Relaxed structures: HfSSe

In a sheet of HfSSe, a fraction x of the Hf atoms was replaced by Re. Every composition used one cell of 9 atoms with 3 of these sites, and the atoms and the in-plane lattice relaxed.

A sheet of Hf2ReS3Se3, relaxed in PBEsol (GPAW):
9
Lattice="5.1019 -2.9456 0 0 5.8912 0 0 0 16.2027" pbc="T T F"
S 1.568 -0.906 6.492
S 0 1.811 6.492
S 3.533 2.04 6.492
Hf 3.401 0 7.933
Hf 1.701 2.946 7.933
Re 0 0 8.07
Se 1.633 -0.943 9.721
Se 0 1.885 9.721
Se 3.469 2.003 9.721

A sheet of HfRe2S3Se3, relaxed in PBEsol (GPAW):
9
Lattice="4.8884 -2.8223 0 0 5.6446 0 0 0 16.1697" pbc="T T F"
S 4.78 -1.003 6.464
S 1.629 -0.816 6.464
S 3.367 1.819 6.464
Re 0 0 7.995
Re 3.259 0 7.995
Hf 1.629 2.822 7.965
Se 4.812 -0.985 9.693
Se 1.629 -0.852 9.693
Se 3.336 1.837 9.693
